Relaxed structures: W3Mo5N8

One point defect at a time was put into W3Mo5N8: W-on-Mo antisite (site 2 of 5); Mo vacancy (site 4 of 5); O interstitial. The perfect cell has 32 atoms. Its lattice was held, and the atoms relaxed.

W3Mo5N8 (Pm), relaxed in r2SCAN:
{"group": "Pm", "cell": {"a": 4.93, "b": 2.839, "c": 11.465, "beta": 90.0}, "sites": [["Mo", "1a", 0.0005, 0, 0.2506], ["Mo", "1a", 0.9986, 0, 0.4985], ["Mo", "1b", 0.4984, 0.5, 0.7506], ["Mo", "1b", 0.5007, 0.5, 0.2494], ["Mo", "1b", 0.5013, 0.5, 0.0006], ["N", "1a", 0.328, 0, 0.87], ["N", "1a", 0.3326, 0, 0.6296], ["N", "1a", 0.6642, 0, 0.3707], ["N", "1a", 0.6695, 0, 0.1297], ["N", "1b", 0.165, 0.5, 0.1287], ["N", "1b", 0.1701, 0.5, 0.3711], ["N", "1b", 0.8328, 0.5, 0.632], ["N", "1b", 0.8379, 0.5, 0.8684], ["W", "1a", 0.0009, 0, 0.7494], ["W", "1a", 0.9986, 0, 0.0014], ["W", "1b", 0.5009, 0.5, 0.4994]]}

W3Mo5N8 (Pm), relaxed in LDA:
{"group": "Pm", "cell": {"a": 4.887, "b": 2.813, "c": 11.3, "beta": 90.0}, "sites": [["Mo", "1a", 0.0003, 0, 0.2506], ["Mo", "1a", 0.9993, 0, 0.4987], ["Mo", "1b", 0.4987, 0.5, 0.7506], ["Mo", "1b", 0.5006, 0.5, 0.0004], ["Mo", "1b", 0.5007, 0.5, 0.2494], ["N", "1a", 0.3285, 0, 0.8713], ["N", "1a", 0.3327, 0, 0.6285], ["N", "1a", 0.6645, 0, 0.3716], ["N", "1a", 0.6692, 0, 0.1286], ["N", "1b", 0.1654, 0.5, 0.128], ["N", "1b", 0.1698, 0.5, 0.3719], ["N", "1b", 0.8325, 0.5, 0.6303], ["N", "1b", 0.8373, 0.5, 0.8699], ["W", "1a", 0.0007, 0, 0.7493], ["W", "1a", 0.9992, 0, 0.0013], ["W", "1b", 0.5005, 0.5, 0.4996]]}

A neutral W-on-Mo antisite (site 2 of 5) in W3Mo5N8 (Pm), 32-atom cell, relaxed in r2SCAN:
32
Lattice="0 -5.6771 0 4.93 -2.8385 0 0 2.8385 11.4649" pbc="T T T"
N 3.313 -5.677 1.489
N 0.799 -4.256 1.506
N 3.311 -2.839 1.486
N 0.799 -1.421 1.506
W 4.922 -5.677 2.872
Mo 2.473 -4.261 2.858
W 4.924 -2.839 2.864
Mo 2.473 -1.416 2.858
N 3.29 -5.677 4.245
N 0.818 -4.266 4.222
N 0.818 -1.411 4.222
N 3.3 -2.839 4.252
W 2.46 -4.258 5.738
Mo 0.007 -2.839 5.749
W 2.46 -1.419 5.738
W 0.009 0 5.748
N 4.098 -4.248 7.206
N 1.656 -2.839 7.216
N 4.098 -1.429 7.206
N 1.645 0 7.214
Mo 2.461 -4.255 8.608
Mo 0.003 -2.839 8.594
Mo 4.928 -2.839 8.601
Mo 2.461 -1.423 8.608
N 4.116 -4.259 9.993
N 1.63 -2.839 9.978
N 4.116 -1.418 9.993
N 1.631 0 9.982
W 0.008 -2.839 11.449
W 0.008 0 11.449
Mo 2.457 -1.418 11.459
Mo 2.457 1.418 11.459

A neutral W-on-Mo antisite (site 2 of 5) in W3Mo5N8 (Pm), 32-atom cell, relaxed in LDA:
32
Lattice="0 -5.6254 0 4.8871 -2.8127 -0.0001 -0.0002 2.8127 11.3002" pbc="T T T"
N 3.282 -5.625 1.455
N 0.795 -4.217 1.467
N 3.28 -2.813 1.451
N 0.795 -1.408 1.467
W 4.881 -5.625 2.831
Mo 2.45 -4.222 2.816
W 4.883 -2.813 2.823
Mo 2.45 -1.404 2.816
N 3.261 -5.625 4.197
N 0.812 -4.227 4.179
N 3.27 -2.813 4.201
N 0.812 -1.399 4.179
W 2.44 -4.219 5.655
Mo 0.004 -2.813 5.665
W 2.44 -1.406 5.655
W 0.005 0 5.665
N 4.062 -4.211 7.095
N 1.64 -2.813 7.102
N 4.062 -1.415 7.095
N 1.631 0 7.1
Mo 2.439 -4.216 8.484
Mo 0.002 -2.813 8.469
Mo 4.886 -2.813 8.478
Mo 2.439 -1.409 8.484
N 1.616 -2.813 9.847
N 4.078 -4.221 9.856
N 4.078 -1.405 9.856
N 1.619 0 9.852
W 0.004 -2.813 11.286
Mo 2.44 -1.406 11.295
W 0.003 0 11.287
Mo 2.44 1.406 11.295

A neutral Mo vacancy (site 4 of 5) in W3Mo5N8 (Pm), 32-atom cell, relaxed in r2SCAN:
31
Lattice="0 -5.6771 0 4.93 -2.8385 0 0 2.8385 11.4649" pbc="T T T"
W 4.927 -5.617 0.017
W 4.927 -2.899 0.017
Mo 2.426 -1.419 0.013
Mo 2.51 -4.258 0.175
N 0.79 -4.258 1.421
N 3.311 -5.681 1.453
N 3.311 -2.835 1.453
N 0.787 -1.419 1.554
W 4.914 -5.688 2.874
W 4.914 -2.828 2.874
Mo 2.474 -1.419 2.86
N 0.827 -1.419 4.181
N 3.304 -5.674 4.304
N 0.828 -4.258 4.263
N 3.304 -2.842 4.304
W 2.443 -4.258 5.543
Mo 0.048 -2.807 5.722
W 2.419 -1.419 5.721
Mo 0.048 -0.031 5.722
N 4.099 -4.258 7.232
N 1.659 -2.835 7.228
N 4.092 -1.419 7.18
N 1.659 -0.003 7.228
Mo 2.461 -4.258 8.575
Mo 0.001 -2.837 8.593
Mo 2.458 -1.419 8.631
Mo 0.001 -0.001 8.593
N 4.117 -4.258 10.031
N 1.62 -2.84 9.962
N 4.112 -1.419 9.963
N 1.62 0.001 9.962

A neutral Mo vacancy (site 4 of 5) in W3Mo5N8 (Pm), 32-atom cell, relaxed in LDA:
31
Lattice="0 -5.6254 0 4.8871 -2.8127 -0.0001 -0.0002 2.8127 11.3002" pbc="T T T"
W 0.001 -2.788 0.012
Mo 2.438 -1.406 0.007
W 0.001 -0.025 0.012
Mo 2.457 -4.219 0.156
N 3.278 -5.626 1.433
N 0.787 -4.219 1.426
N 3.278 -2.813 1.433
N 0.789 -1.406 1.512
W 4.87 -5.636 2.833
W 4.87 -2.802 2.833
Mo 2.454 -1.406 2.818
N 0.818 -1.406 4.137
N 3.271 -5.623 4.229
N 0.818 -4.219 4.21
N 3.271 -2.815 4.229
W 2.436 -4.219 5.485
Mo 0.024 -2.801 5.643
W 2.423 -1.406 5.643
Mo 0.024 -0.012 5.643
N 4.062 -4.219 7.113
N 1.641 -2.81 7.11
N 4.055 -1.406 7.083
N 1.641 -0.003 7.11
Mo 2.44 -4.219 8.452
Mo 0.002 -2.812 8.469
Mo 2.439 -1.406 8.508
Mo 0.002 0 8.469
N 1.613 -2.815 9.835
N 4.076 -1.406 9.837
N 1.613 0.003 9.835
N 4.08 -4.219 9.87

A neutral O interstitial in W3Mo5N8 (Pm), 32-atom cell, relaxed in r2SCAN:
33
Lattice="0 -5.6771 0 4.93 -2.8385 0 0 2.8385 11.4649" pbc="T T T"
Mo 2.417 -1.419 0.02
W 0.057 -5.52 0.162
Mo 2.253 -4.258 0.187
W 0.057 -2.995 0.162
N 3.264 -5.676 1.537
N 3.264 -2.839 1.537
N 0.753 -4.258 1.647
N 0.742 -1.419 1.553
Mo 2.412 -1.419 2.893
W 4.867 -5.662 2.951
Mo 2.442 -4.258 2.952
W 4.867 -2.854 2.951
N 0.782 -1.419 4.24
N 3.242 -5.688 4.323
N 0.761 -4.258 4.287
N 3.242 -2.828 4.323
W 2.381 -4.258 5.739
W 2.374 -1.419 5.742
Mo 4.923 -5.642 5.761
Mo 4.923 -2.874 5.761
N 4.036 -1.419 7.048
N 4.002 -4.258 7.188
N 1.626 -2.872 7.204
N 1.626 0.034 7.204
Mo 4.906 -5.622 8.494
Mo 4.906 -2.893 8.494
Mo 2.334 -1.419 8.513
Mo 2.412 -4.258 8.648
N 4.047 -1.419 9.464
N 1.566 -2.836 10.049
N 1.566 -0.003 10.049
N 4.081 -4.258 10.063
O 4.069 -1.419 10.824

A neutral O interstitial in W3Mo5N8 (Pm), 32-atom cell, relaxed in LDA:
33
Lattice="0 -5.6254 0 4.8871 -2.8127 -0.0001 -0.0002 2.8127 11.3002" pbc="T T T"
Mo 2.398 -1.406 0.02
W 0.051 -5.481 0.16
Mo 2.243 -4.219 0.183
W 0.051 -2.957 0.16
N 3.233 -5.625 1.506
N 3.233 -2.813 1.506
N 0.742 -1.406 1.521
N 0.751 -4.219 1.62
W 4.827 -5.611 2.91
Mo 2.418 -4.219 2.907
W 4.827 -2.827 2.91
Mo 2.391 -1.406 2.852
N 0.758 -4.219 4.24
N 0.776 -1.406 4.199
N 3.211 -5.636 4.257
N 3.211 -2.802 4.257
Mo 4.858 -5.604 5.678
W 2.376 -4.219 5.657
Mo 4.858 -2.834 5.678
W 2.368 -1.406 5.66
N 4.003 -1.406 6.97
N 3.971 -4.219 7.084
N 1.606 -2.846 7.088
N 1.606 0.033 7.088
Mo 4.865 -5.57 8.378
Mo 4.865 -2.868 8.378
Mo 2.315 -1.406 8.393
Mo 2.392 -4.219 8.519
N 4.013 -1.406 9.33
N 4.043 -4.219 9.914
N 1.557 -2.808 9.904
N 1.557 -0.004 9.904
O 4.029 -1.406 10.663
